Relaxed structures: Ga2Te5

In Ga2Te5, one Ga atom in 8 was replaced by Cl or Pt. All runs used one cell of 28 atoms, in which the atoms and the lattice relaxed.

Ga2Te5 (I4/m), relaxed in PBEsol:
{"group": "I4/m", "cell": {"a": 7.876, "c": 6.81}, "sites": [["Ga", "4d", 0, 0.5, 0.25], ["Te", "2a", 0, 0, 0], ["Te", "8h", 0.1703, 0.3064, 0.5]]}

Cl substituting for Ga in Ga2Te5 (I4/m), 1 in 8, relaxed in PBEsol:
28
Lattice="0.1056 7.9212 -7.0131 0.0257 7.7387 6.8011 7.9135 0.1569 -6.9535" pbc="T T T"
Te 6.657 10.398 -10.594
Te 5.602 6.646 -10.406
Ga 7.94 4.074 -8.797
Ga 4.032 7.989 -8.763
Te 2.691 6.379 -7.113
Te 5.372 9.507 -7.092
Te 6.446 13.21 -7.122
Te 6.413 5.441 -6.893
Te 0.112 7.854 -6.939
Ga 4.018 7.965 -5.419
Ga 7.987 11.856 -5.43
Ga 7.925 4.037 -5.248
Te 5.546 6.4 -3.983
Te 2.369 9.391 -3.991
Te 6.655 10.294 -3.771
Te 4.058 11.767 -3.715
Te 3.88 4.017 -3.588
Te 1.35 5.524 -3.564
Ga 0.164 11.808 -1.859
Cl 4.513 8.461 -1.757
Te 1.643 10.38 -0.166
Te 0.172 7.774 -0.097
Te 1.509 2.545 0.019
Te 2.556 6.133 0.114
Te 5.401 9.415 0.346
Ga 3.88 7.682 1.711
Te 1.354 5.385 3.381
Te 2.363 9.099 3.378

Pt substituting for Ga in Ga2Te5 (I4/m), 1 in 8, relaxed in PBEsol:
{"group": "I-4", "cell": {"a": 10.997, "c": 13.906}, "sites": [["Ga", "2b", 0, 0, 0.5], ["Ga", "2c", 0, 0.5, 0.25], ["Ga", "2d", 0, 0.5, 0.75], ["Ga", "4e", 0, 0, 0.2626], ["Ga", "4f", 0, 0.5, 0.5006], ["Pt", "2a", 0, 0, 0], ["Te", "8g", 0.0127, 0.1698, 0.1289], ["Te", "8g", 0.0139, 0.6831, 0.8741], ["Te", "8g", 0.0161, 0.1868, 0.619], ["Te", "8g", 0.0179, 0.6811, 0.3747], ["Te", "8g", 0.2472, 0.2476, 0.876]]}

Pt substituting for Ga in Ga2Te5 (I4/m), 1 in 8, relaxed in r2SCAN:
{"group": "I-4", "cell": {"a": 11.413, "c": 14.121}, "sites": [["Ga", "2b", 0, 0, 0.5], ["Ga", "2c", 0, 0.5, 0.25], ["Ga", "2d", 0, 0.5, 0.75], ["Ga", "4e", 0, 0, 0.2626], ["Ga", "4f", 0, 0.5, 0.0003], ["Pt", "2a", 0, 0, 0], ["Te", "8g", 0.0026, 0.1618, 0.1293], ["Te", "8g", 0.0052, 0.6737, 0.3745], ["Te", "8g", 0.0059, 0.6747, 0.8745], ["Te", "8g", 0.0067, 0.1784, 0.6193], ["Te", "8g", 0.2447, 0.2485, 0.8754]]}
